Relaxed structures: Ge2SbAlTe5

In Ge2SbAlTe5, every Te atom was replaced by S or Se. Each began in the structure of Ge2SbAlTe5, and the atoms and the lattice relaxed within its symmetry.

Ge2SbAlSe5 (P3m1), relaxed in rev-vdW-DF2 (VASP):
{"group": "P3m1", "cell": {"a": 3.91, "c": 15.891}, "sites": [["Al", "1a", 0, 0, 0.32], ["Ge", "1b", "1/3", "2/3", 0.8997], ["Ge", "1c", "2/3", "1/3", 0.1086], ["Sb", "1a", 0, 0, 0.6733], ["Se", "1a", 0, 0, 0.0096], ["Se", "1b", "1/3", "2/3", 0.2193], ["Se", "1b", "1/3", "2/3", 0.5725], ["Se", "1c", "2/3", "1/3", 0.3957], ["Se", "1c", "2/3", "1/3", 0.8014]]}
